Computed properties of PbCdTe2 (Amm2)

The starting structure is that of PbSe (Cmcm), with half of the Pb replaced by Cd and Se replaced by Te in one ordered arrangement.

Method
VASP relaxed the cell in r2SCAN+rVV10, with PBE PAW potentials (Cd, Te, Pb_d), a 450 eV cutoff, Gaussian smearing of 0.1 eV. That geometry also served for MS-PBEl (VASP) and LDA (GPAW). A copy was also relaxed with rev-vdW-DF2 (VASP).

Computing times, on virtual CPUs of a shared Intel Xeon server
Method | k-points | One run
r2SCAN+rVV10 (VASP) | 8×9×9 | not given
rev-vdW-DF2 (VASP) | 8×9×9 | not given
LDA (GPAW) | 8×9×9 | 3.6 min on 2 CPUs
MS-PBEl (VASP) | 8×9×9 | not given
SCAN (VASP) | 8×9×9 | not given
HSE06 (VASP) | 8×8×8 | not given
One run is the wall time to compute the 4-atom cell from scratch, at fixed geometry with those k-points, plus any analysis of its bands, orbitals and charges, which differs between methods. HSE06 (VASP) takes its exact exchange from every second k-point along each axis.

A machine-learned potential finds that this structure, once disturbed, distorts and gains at least 83 meV per atom. The Fermi velocity is from interpolated bands, which at times puts it 10 to 20% too low. MS-PBEl is a meta-GGA “made simple”, meant for molecules on metals. The density of states is a broadened average over interpolated bands, and can be 20% or more from the value at the Fermi level itself.

Structure
The crystal is orthorhombic, Amm2 (No. 38), with a = 4.522 Å, b = 4.352 Å, c = 13.075 Å. Its sites are Cd 2b (1/2, 0, 0.6518); Te 2b (1/2, 0, 0.8692), 2a (0, 0, 0.1215); Pb 2a (0, 0, 0.3575).

Properties
Property | Method and value
Formation energy (eV/atom) | r2SCAN+rVV10 gives −0.320, rev-vdW-DF2 gives −0.226
Volume per atom (Å³) | r2SCAN+rVV10 gives 32.16, rev-vdW-DF2 gives 32.15
Density of states at E_F (states/eV per atom) | r2SCAN+rVV10 gives 0.13, rev-vdW-DF2 gives 0.22, MS-PBEl gives 0.16, LDA gives 0.23
Mean Fermi velocity (10⁵ m/s) | rev-vdW-DF2 gives 3.4, MS-PBEl gives 3.8, LDA gives 3.4

It has no band gap in r2SCAN+rVV10. It has none in HSE06 either.